Computed properties of Ir3P3I5Cl (P31m)

Ir3P3I5Cl was modelled from RhPCl2 (P3m1) by replacing 83.3% of the Cl by I in an ordered pattern, then replacing Rh by Ir.

Method
Our DFT code relaxed the cell in r2SCAN+D3(BJ), with our DFT code's soft PAW datasets, plane waves to 500 eV, Gaussian smearing of 0.02 eV. A copy was also relaxed with the hybrid HSE06+D3(BJ) (VASP) and rVV10 (our DFT code).

Computing times, on virtual CPUs of a shared AMD EPYC server
Method | k-points | One run
r2SCAN+D3(BJ) (our DFT code) | 4×4×3 | 59 s on 1 CPU
r2SCAN+D3(BJ) (VASP) | 4×4×3 | not given
rVV10 (our DFT code) | 4×4×3 | 42 s on 1 CPU
r2SCAN+rVV10 (VASP) | 4×4×3 | not given
HISS (our DFT code) | 2×2×2 | 64 s on 1 CPU
HSE06+D3(BJ) (VASP) | 3×3×2 | not given
One run is the wall time to compute the 12-atom cell from scratch, at fixed geometry with those k-points, plus any analysis of its bands, orbitals and charges, which differs between methods. Semilocal runs correct the energies, forces and stresses of HSE06+D3(BJ) (VASP) for a coarse k-mesh, and a single run's time leaves them out.

Spin-orbit coupling is left out of the properties listed below, though the crystal holds I and Ir. The formation energy's elemental references include the I2 molecule and orthorhombic P. HSE06+D3(BJ) (VASP): In tests on layered crystals, this functional made a layer's own lattice about 1% too small, and put the layers about 3% too close. The HSE06+D3(BJ) k-mesh is coarse, which can put its gap about 0.1 eV off.

Structure
The crystal is trigonal (P31m). Its primitive cell in fractional coordinates:
a, b, c = 6.394, 6.394, 8.428 Å; α, β, γ = 90°, 90°, 120°
P 0.3304 0 0.1137
P 0.6667 0.6638 0.1137
P 0.0029 0.3362 0.1137
I 0.3334 0 0.4
I 0.6667 0.6667 0.4
I 0.9999 0.3333 0.4
I 0 0.6667 0.7853
I 0.3333 0.3333 0.7853
Cl 0.6667 0 0.823
Ir 0.998 0 0.9996
Ir 0.3353 0.6686 0.9996
Ir 0.6667 0.3314 0.9996

Stability
At 0 K, r2SCAN+D3(BJ) finds no imaginary vibration at the zone centre.

Properties
Method | Band gap (eV) | Formation energy (eV/atom) | Volume per atom (Å³) | Bulk modulus (GPa)
r2SCAN+D3(BJ) | 0.29 | −0.487 | 24.87 | n/a
HSE06+D3(BJ) | 0.88 | −0.561 | 23.69 | n/a
rVV10 | 0.00 | −0.473 | 25.74 | 44

The r2SCAN+D3(BJ) gap is so narrow that the bands may be crossed or inverted. VdW-DF2 in the program VASP disagrees on the volume per atom, giving 28.11 Å³. The hybrid HISS in our DFT code disagrees on the band gap, giving 1.17 eV.